Relaxed structures: InAlSe2

One point defect at a time was put into InAlSe2: Al vacancy; In vacancy; Ar interstitial. The perfect cell has 32 atoms. Its lattice was held, and the atoms relaxed.

InAlSe2 (Cc), relaxed in PBEsol:
{"group": "Cc", "cell": {"a": 9.69, "b": 8.684, "c": 6.434, "beta": 130.37}, "sites": [["Al", "4a", 0.0697, 0.3766, 0.5073], ["In", "4a", 0.4919, 0.4352, 0.4972], ["Se", "4a", 0.1107, 0.3669, 0.9135], ["Se", "4a", 0.2953, 0.2092, 0.5734]]}

A neutral Al vacancy in InAlSe2 (Cc), 32-atom cell, relaxed in PBEsol:
31
Lattice="-9.6901 0 -0.0762 -1.2781 0 -9.8133 4.206 -8.684 -4.8686" pbc="T T T"
In 2.448 -8.472 -14.28
Se -2.961 -7.623 -12.987
In -4.164 -5.135 -12.606
Al -8.109 -5.497 -12.154
Se -6.32 -7.059 -11.731
In -1.72 -7.704 -10.518
Se -4.687 -1.059 -10.263
Se 0.228 -5.404 -10.135
Se -8.614 -1.475 -9.931
Al -0.619 -3.181 -9.809
Al -5.352 -7.455 -9.542
Se -3.646 -5.751 -9.48
In -6.201 -3.488 -9.453
Se -1.866 -3.068 -7.792
Se 3.038 -7.594 -7.493
In 1.523 -5.064 -7.374
Al -2.57 -5.357 -7.342
Se -0.742 -6.899 -7.09
In -3.687 -0.505 -7.003
Se -5.809 -2.292 -6.874
Se -4.08 -5.634 -5.526
In -0.208 -3.373 -5.313
Al -4.712 -3.387 -5.13
Se -8.286 -0.785 -5.014
Al -0.053 -7.497 -4.845
Se -2.81 -1.895 -4.639
Se 1.877 -6.083 -4.379
Se -5.765 -3.374 -2.911
In -7.857 -1.737 -2.657
Al -2.162 -1.095 -2.469
Se -0.546 -2.933 -2.104

A neutral Al vacancy in InAlSe2 (Cc), 32-atom cell, relaxed in r2SCAN:
31
Lattice="-9.6701 0 0.0358 -1.1631 0 -9.6823 4.2535 -9.3878 -4.859" pbc="T T T"
Se -2.802 -8.101 -12.849
In -3.972 -5.518 -12.411
Al -7.967 -5.929 -11.998
Se -6.166 -7.463 -11.504
In -1.568 -8.047 -10.416
Se 0.284 -5.73 -10.16
Al -0.503 -3.492 -9.718
Se -8.495 -1.779 -9.633
Al -5.188 -8.111 -9.374
Se -3.496 -6.376 -9.295
In -6.001 -3.661 -9.347
In -1.916 -0.035 -8.704
Se -1.726 -3.513 -7.698
Se 3.131 -8.373 -7.502
In 1.805 -5.76 -7.301
Al -2.444 -5.765 -7.207
Se -0.657 -7.338 -6.988
Se -5.747 -2.445 -6.754
In -3.855 -0.549 -6.468
Se -4.066 -5.874 -5.492
In 0.248 -3.545 -5.431
Al -4.671 -3.629 -5.062
Al -0.001 -8.139 -4.823
Se -8.1 -0.698 -4.818
Se -2.766 -2.137 -4.531
Se 2.042 -6.913 -4.371
Se -5.98 -3.74 -2.998
In -7.826 -1.818 -2.502
Al -2.136 -1.15 -2.419
Se -0.527 -3 -2.092
Se -3.534 -1.031 -0.522

A neutral In vacancy in InAlSe2 (Cc), 32-atom cell, relaxed in PBEsol:
31
Lattice="-9.6901 0 -0.0762 -1.2781 0 -9.8133 4.206 -8.684 -4.8686" pbc="T T T"
Se -2.527 -7.573 -12.671
In -4.127 -4.962 -12.312
Al -8.158 -5.382 -12.24
Se -6.307 -6.927 -11.944
Se -4.778 -1.149 -10.319
Se 0.176 -5.459 -10.207
In -1.31 -8.065 -9.826
Al -5.448 -7.634 -9.8
Al -0.634 -3.233 -9.774
Se -3.577 -6.135 -9.491
Se -8.545 -1.676 -9.509
Se 2.892 -7.481 -7.774
Se -1.923 -3.208 -7.772
In -3.576 -0.746 -7.532
In 1.365 -4.836 -7.383
Al -7.564 -1.122 -7.405
Al -2.769 -5.419 -7.342
Se -5.739 -2.701 -7.096
Se -0.833 -6.839 -6.976
Se -8.843 -1.176 -5.382
Se -4.057 -5.503 -5.349
In -5.645 -8.112 -4.946
Al 0.055 -7.596 -4.855
Al -4.858 -3.257 -4.92
In -0.753 -3.755 -4.83
Se -2.939 -1.776 -4.59
Se 1.879 -6.032 -4.489
Se -5.903 -3.216 -2.781
In -7.478 -0.724 -2.583
Al -2.129 -1.012 -2.432
Se -0.185 -2.456 -2.094

A neutral Ar interstitial in InAlSe2 (Cc), 32-atom cell, relaxed in PBEsol:
33
Lattice="-9.6901 0 -0.0762 -1.2781 0 -9.8133 4.206 -8.684 -4.8686" pbc="T T T"
Se -2.715 -7.483 -12.78
In -4.264 -4.874 -12.347
Al 1.395 -5.407 -12.179
Se -6.395 -6.844 -11.939
Se -4.875 -1.042 -10.341
Se 0.097 -5.507 -10.187
Al -5.594 -7.537 -9.808
In -6.012 -3.739 -9.77
Al -0.749 -3.307 -9.76
In -1.49 -8.109 -9.47
Se -3.606 -6.163 -9.508
Ar -1.736 -0.056 -9.484
Se -8.405 -2.044 -9.412
Se -2.166 -3.018 -7.885
Se 3.046 -7.528 -7.625
In 1.609 -4.922 -7.476
Al -2.86 -5.219 -7.402
Al -7.675 -1.033 -7.353
Se -0.863 -6.643 -7
Se -5.762 -2.396 -6.965
In -3.89 -0.114 -7.047
Se -9.239 -1.139 -5.577
In -3.131 -8.012 -5.517
Se -4.303 -5.324 -5.505
In -0.972 -3.865 -4.969
Al 0.069 -7.475 -4.854
Al -4.875 -3.102 -4.846
Se -2.997 -1.648 -4.55
Se 1.682 -5.785 -4.497
In -7.841 -0.993 -3.088
Se -6.076 -3.203 -2.791
Al -2.132 -1.002 -2.403
Se -0.309 -2.617 -2.12
